InGa2B2As5 (R3m)

This crystal was modelled from InGa2B2P5 (R3m; itself made from GaP by substitution) by replacing P by As.

Structure relaxed by r2SCAN in our DFT code. Relaxed separately: PBEsol (our DFT code), the machine-learned potential PET-OMAD-S and SCAN+rVV10 (VASP).

Computing times, on virtual CPUs of a shared AMD EPYC server
Method | k-points | One run
r2SCAN (our DFT code) | 10×10×10 | 3 min on 2 CPUs
r2SCAN (VASP) | 10×10×10 | not given
PBEsol (our DFT code) | 10×10×10 | 3.4 min on 1 CPU
r2SCAN+D3(BJ) (our DFT code) | 10×10×10 | 3.3 min on 1 CPU
SCAN+rVV10 (VASP) | 10×10×10 | not given
PET-OMAD-S | n/a | under 1 s on 1 CPU
One run is the wall time to compute the 10-atom cell from scratch, at fixed geometry with those k-points, plus any analysis of its bands, orbitals and charges, which differs between methods.

The hardness isn't simulated, but is estimated as 0.151 times the shear modulus, by Teter's empirical rule. In tests on known covalent crystals, that was typically within 20% of the measured hardness, and at times 50% off. It leaves out the hardening of real samples by alloying, dopants and other defects. SCAN+rVV10 is the meta-GGA SCAN with nonlocal correlation for dispersion forces.

The crystal is trigonal (R3m). Its primitive cell in extended XYZ format, in Å:
10
Lattice="1.9104 3.3089 0 -1.9104 3.3089 0 0 -2.2059 15.9295" pbc="T T T"
B 0 2.206 3.318
B 0 2.206 12.72
As 0 0 2.679
As 0 2.206 5.383
As 0 4.412 8.72
As 0 0 12.08
As 0 2.206 14.772
Ga 0 4.412 6.298
Ga 0 0 9.636
In 0 0 0.058

In has 4 As at 2.52 to 2.62 Å; Ga has 4 As at 2.39 to 2.44 Å; B has 4 As at 2.05 to 2.30 Å.

At 0 K, r2SCAN finds no imaginary vibration at the zone centre.

Property | r2SCAN | PBEsol | PET-OMAD-S | SCAN+rVV10
Formation energy (eV/atom) | −0.029 | 0.084 | 0.079 | 0.031
Volume per atom (Å³) | 20.14 | 19.89 | 19.89 | 19.87
Bulk modulus (GPa) | n/a | 78 | 76 | n/a
Vickers hardness estimate (GPa) | n/a | 6.6 | 6.2 | n/a
Shear modulus (GPa) | n/a | 44 | 41 | n/a
Debye temperature from elasticity (K) | n/a | 348 | 337 | n/a
Highest TO phonon at Γ (cm⁻¹) | 635 | 622 | 625 | n/a

It has no band gap in r2SCAN.